Relaxed structures: CoAl

A uniaxial stress strained CoAl along [001]. Positive strain is tensile. The atoms and the rest of the lattice relaxed, so that the only stress is the imposed one.

CoAl (P213), relaxed in LDA (GPAW):
{"group": "P2_13", "cell": {"a": 4.508}, "sites": [["Al", "4a", 0.0939, 0.4061, 0.5939], ["Co", "4a", 0.1063, 0.8937, 0.3937]]}

CoAl (P213), relaxed in PBE (CP2K):
{"group": "P2_13", "cell": {"a": 4.578}, "sites": [["Al", "4a", 0.0944, 0.4056, 0.5944], ["Co", "4a", 0.1064, 0.8936, 0.3936]]}

CoAl (P213), -1% uniaxial strain along [001], relaxed in PBEsol (VASP):
{"group": "P2_12_12_1", "cell": {"a": 4.499, "b": 4.557, "c": 4.557}, "sites": [["Al", "4a", 0.157, 0.1561, 0.845], ["Co", "4a", 0.145, 0.3561, 0.3575]]}

CoAl (P213), -1% uniaxial strain along [001], relaxed in PBE (CP2K):
{"group": "P2_12_12_1", "cell": {"a": 4.532, "b": 4.59, "c": 4.59}, "sites": [["Al", "4a", 0.0935, 0.5955, 0.4058], ["Co", "4a", 0.1052, 0.1076, 0.6062]]}

CoAl (P213), -0.5% uniaxial strain along [001], relaxed in PBEsol (VASP):
{"group": "P2_12_12_1", "cell": {"a": 4.522, "b": 4.551, "c": 4.551}, "sites": [["Al", "4a", 0.1565, 0.1561, 0.8445], ["Co", "4a", 0.1444, 0.3561, 0.3568]]}

CoAl (P213), -0.5% uniaxial strain along [001], relaxed in PBE (CP2K):
{"group": "P2_12_12_1", "cell": {"a": 4.555, "b": 4.584, "c": 4.584}, "sites": [["Al", "4a", 0.0939, 0.5949, 0.4058], ["Co", "4a", 0.1058, 0.107, 0.6063]]}

CoAl (P213), +0.5% uniaxial strain along [001], relaxed in PBEsol (VASP):
{"group": "P2_12_12_1", "cell": {"a": 4.539, "b": 4.539, "c": 4.567}, "sites": [["Al", "4a", 0.0934, 0.094, 0.9057], ["Co", "4a", 0.1056, 0.6064, 0.1068]]}

CoAl (P213), +0.5% uniaxial strain along [001], relaxed in PBE (CP2K):
{"group": "P2_12_12_1", "cell": {"a": 4.572, "b": 4.572, "c": 4.601}, "sites": [["Al", "4a", 0.1555, 0.8438, 0.1553], ["Co", "4a", 0.1434, 0.6442, 0.643]]}

CoAl (P213), +1% uniaxial strain along [001], relaxed in PBEsol (VASP):
{"group": "P2_12_12_1", "cell": {"a": 4.533, "b": 4.533, "c": 4.59}, "sites": [["Al", "4a", 0.0929, 0.0941, 0.9053], ["Co", "4a", 0.1051, 0.6065, 0.1073]]}

CoAl (P213), +1% uniaxial strain along [001], relaxed in LDA (GPAW):
{"group": "P2_12_12_1", "cell": {"a": 4.496, "b": 4.496, "c": 4.553}, "sites": [["Al", "4a", 0.1559, 0.8429, 0.1553], ["Co", "4a", 0.1434, 0.6449, 0.6426]]}

CoAl (P213), +1% uniaxial strain along [001], relaxed in r2SCAN (GPAW):
{"group": "P2_12_12_1", "cell": {"a": 4.545, "b": 4.545, "c": 4.601}, "sites": [["Al", "4a", 0.156, 0.843, 0.1554], ["Co", "4a", 0.143, 0.6441, 0.6421]]}

CoAl (P213), +1% uniaxial strain along [001], relaxed in PBE (CP2K):
{"group": "P2_12_12_1", "cell": {"a": 4.566, "b": 4.567, "c": 4.624}, "sites": [["Al", "4a", 0.0933, 0.0947, 0.905], ["Co", "4a", 0.1053, 0.6068, 0.1073]]}

CoAl (P213), +1% uniaxial strain along [001], other dimensions held, relaxed in PBEsol (VASP):
{"group": "P2_12_12_1", "cell": {"a": 4.545, "b": 4.545, "c": 4.59}, "sites": [["Al", "4a", 0.0931, 0.094, 0.9055], ["Co", "4a", 0.1054, 0.6065, 0.1072]]}

CoAl (P213), +1% uniaxial strain along [001], other dimensions held, relaxed in PBE (CP2K):
{"group": "P2_12_12_1", "cell": {"a": 4.578, "b": 4.578, "c": 4.624}, "sites": [["Al", "4a", 0.0935, 0.0946, 0.9052], ["Co", "4a", 0.1056, 0.6068, 0.1072]]}
